Relaxed structures: Hf3ZrO8

Hydrostatic pressure was applied to Hf3ZrO8. The atoms and the lattice relaxed at each pressure.

Hf3ZrO8 (Cmmm), unstable to distortion according to a learned potential, relaxed in r2SCAN (VASP):
{"group": "Cmmm", "cell": {"a": 7.139, "b": 10.096, "c": 3.57}, "sites": [["Hf", "2b", 0, 0.5, 0], ["Hf", "4f", 0.25, 0.25, 0.5], ["O", "4j", 0, 0.1266, 0.5], ["O", "4j", 0, 0.3753, 0.5], ["O", "8p", 0.2481, 0.3744, 0], ["Zr", "2a", 0, 0, 0]]}

Hf3ZrO8 (Cmmm), unstable to distortion according to a learned potential, relaxed in optB88-vdW (CP2K):
{"group": "Cmmm", "cell": {"a": 7.151, "b": 10.116, "c": 3.577}, "sites": [["Hf", "2b", 0, 0.5, 0], ["Hf", "4f", 0.25, 0.25, 0.5], ["O", "4j", 0, 0.1268, 0.5], ["O", "4j", 0, 0.3755, 0.5], ["O", "8p", 0.2477, 0.3742, 0], ["Zr", "2a", 0, 0, 0]]}

Hf3ZrO8 (Cmmm), at 5 GPa, relaxed in r2SCAN (VASP):
{"group": "Cmmm", "cell": {"a": 7.097, "b": 10.037, "c": 3.549}, "sites": [["Hf", "2b", 0, 0.5, 0], ["Hf", "4f", 0.25, 0.25, 0.5], ["O", "4j", 0, 0.1266, 0.5], ["O", "4j", 0, 0.3753, 0.5], ["O", "8p", 0.2482, 0.3744, 0], ["Zr", "2a", 0, 0, 0]]}

Hf3ZrO8 (Cmmm), at 5 GPa, relaxed in PBEsol (VASP):
{"group": "Cmmm", "cell": {"a": 7.073, "b": 10.004, "c": 3.537}, "sites": [["Hf", "2b", 0, 0.5, 0], ["Hf", "4f", 0.25, 0.25, 0.5], ["O", "4j", 0, 0.1263, 0.5], ["O", "4j", 0, 0.3753, 0.5], ["O", "8p", 0.2484, 0.3745, 0], ["Zr", "2a", 0, 0, 0]]}

Hf3ZrO8 (Cmmm), at 5 GPa, relaxed in optB88-vdW (CP2K):
{"group": "Cmmm", "cell": {"a": 7.106, "b": 10.053, "c": 3.555}, "sites": [["Hf", "2b", 0, 0.5, 0], ["Hf", "4f", 0.25, 0.25, 0.5], ["O", "4j", 0, 0.1268, 0.5], ["O", "4j", 0, 0.3755, 0.5], ["O", "8p", 0.2478, 0.3742, 0], ["Zr", "2a", 0, 0, 0]]}

Hf3ZrO8 (Cmmm), at 10 GPa, relaxed in r2SCAN (VASP):
{"group": "Cmmm", "cell": {"a": 7.058, "b": 9.982, "c": 3.529}, "sites": [["Hf", "2b", 0, 0.5, 0], ["Hf", "4f", 0.25, 0.25, 0.5], ["O", "4j", 0, 0.1265, 0.5], ["O", "4j", 0, 0.3753, 0.5], ["O", "8p", 0.2482, 0.3744, 0], ["Zr", "2a", 0, 0, 0]]}

Hf3ZrO8 (Cmmm), at 10 GPa, relaxed in PBEsol (VASP):
{"group": "Cmmm", "cell": {"a": 7.034, "b": 9.948, "c": 3.517}, "sites": [["Hf", "2b", 0, 0.5, 0], ["Hf", "4f", 0.25, 0.25, 0.5], ["O", "4j", 0, 0.1263, 0.5], ["O", "4j", 0, 0.3753, 0.5], ["O", "8p", 0.2484, 0.3745, 0], ["Zr", "2a", 0, 0, 0]]}

Hf3ZrO8 (Cmmm), at 10 GPa, relaxed in optB88-vdW (CP2K):
{"group": "Cmmm", "cell": {"a": 7.065, "b": 9.995, "c": 3.535}, "sites": [["Hf", "2b", 0, 0.5, 0], ["Hf", "4f", 0.25, 0.25, 0.5], ["O", "4j", 0, 0.1268, 0.5], ["O", "4j", 0, 0.3756, 0.5], ["O", "8p", 0.2477, 0.3742, 0], ["Zr", "2a", 0, 0, 0]]}

Hf3ZrO8 (Cmmm), at 15 GPa, relaxed in r2SCAN (VASP):
{"group": "Cmmm", "cell": {"a": 7.022, "b": 9.931, "c": 3.511}, "sites": [["Hf", "2b", 0, 0.5, 0], ["Hf", "4f", 0.25, 0.25, 0.5], ["O", "4j", 0, 0.1265, 0.5], ["O", "4j", 0, 0.3753, 0.5], ["O", "8p", 0.2482, 0.3744, 0], ["Zr", "2a", 0, 0, 0]]}

Hf3ZrO8 (Cmmm), at 15 GPa, relaxed in PBEsol (VASP):
{"group": "Cmmm", "cell": {"a": 6.997, "b": 9.896, "c": 3.499}, "sites": [["Hf", "2b", 0, 0.5, 0], ["Hf", "4f", 0.25, 0.25, 0.5], ["O", "4j", 0, 0.1263, 0.5], ["O", "4j", 0, 0.3753, 0.5], ["O", "8p", 0.2485, 0.3745, 0], ["Zr", "2a", 0, 0, 0]]}

Hf3ZrO8 (Cmmm), at 15 GPa, relaxed in optB88-vdW (CP2K):
{"group": "Cmmm", "cell": {"a": 7.027, "b": 9.941, "c": 3.516}, "sites": [["Hf", "2b", 0, 0.5, 0], ["Hf", "4f", 0.25, 0.25, 0.5], ["O", "4j", 0, 0.1268, 0.5], ["O", "4j", 0, 0.3755, 0.5], ["O", "8p", 0.2477, 0.3742, 0], ["Zr", "2a", 0, 0, 0]]}
